Tetragonal Sc3Zn2Sn from first principles

This crystal was modelled from Sc3Zn2In (P4/mmm) by replacing In by Sn.

How was it computed?
r2SCAN: meta-GGA DFT (our DFT code), gave the structure
PBEsol: plane-wave DFT (our DFT code), relaxed for itself

Computing times, on virtual CPUs of a shared AMD EPYC server
Method | k-points | One run
r2SCAN (our DFT code) | 12×12×4 | 52 s on 1 CPU
PBEsol (our DFT code) | 12×12×4 | 32 s on 1 CPU
TM (VASP) | 12×12×4 | not given
r2SCAN+SOC (our DFT code) | 12×12×4 | 95 s on 1 CPU
HSE06 (our DFT code) | 10×10×3 | 42 s on 4 CPUs
HSEsol (our DFT code) | 10×10×3 | 41 s on 4 CPUs
One run is the wall time to compute the 6-atom cell from scratch, at fixed geometry with those k-points, plus any analysis of its bands, orbitals and charges, which differs between methods.

The plasma energy is the unscreened one, from the bands' slopes on the Fermi surface, which was sampled on a fine grid of its own, and not on the k-mesh. It is not the plasmon's energy, which is shifted by transitions between bands. Among metals that have been measured, Drude fits to optical data mostly come within 10% of such values for simple and noble metals. They are up to about 40% lower for transition metals and their compounds, and lower still for strongly correlated ones. The mean over directions is a root mean square, and can be far from the value in any one direction: here the values in the basal plane and along c differ by a factor of up to 1.7. The resistivity is only the part that phonons cause in a perfect, ordered crystal, by the Boltzmann equation with harmonic phonons and no thermal expansion. In tests, half of 74 compounds measured 1.1 to 2 times r2SCAN's value, or 1.2 to 2.1 times PBEsol's, in part from their defects. A quarter measured more, carbides often several times as much, and a few about a third less than was computed. The mean over directions is the inverse of the mean conductivity, and is near a polycrystal's value.

Where are the atoms?
The crystal is tetragonal (P4/mmm). Its primitive cell in POSCAR format:
Sc3Zn2Sn
1.0
3.3667 0 0
0 3.3667 0
0 0 10.4702
Sc Zn Sn
3 2 1
Direct
0 0 0
0 0 0.3129
0 0 0.6871
0.5 0.5 0.1476
0.5 0.5 0.8524
0.5 0.5 0.5

What is known of its stability?
At 0 K, r2SCAN finds no imaginary vibration in a supercell of 192 atoms.

What does the calculation predict?
Property | Method and value
Formation energy (eV/atom) | r2SCAN gives −0.477, PBEsol gives −0.472
Volume per atom (Å³) | r2SCAN gives 19.78, PBEsol gives 19.22
Resistivity from phonons at 300 K (mean over directions), in μΩ cm | r2SCAN gives 33.2, PBEsol gives 34.6
Drude plasma energy (mean over directions), in eV | r2SCAN gives 2.93, PBEsol gives 2.84

It has no band gap in r2SCAN, and the states at the Fermi level are mainly Sc d. It has none in HSE06 or HSEsol either.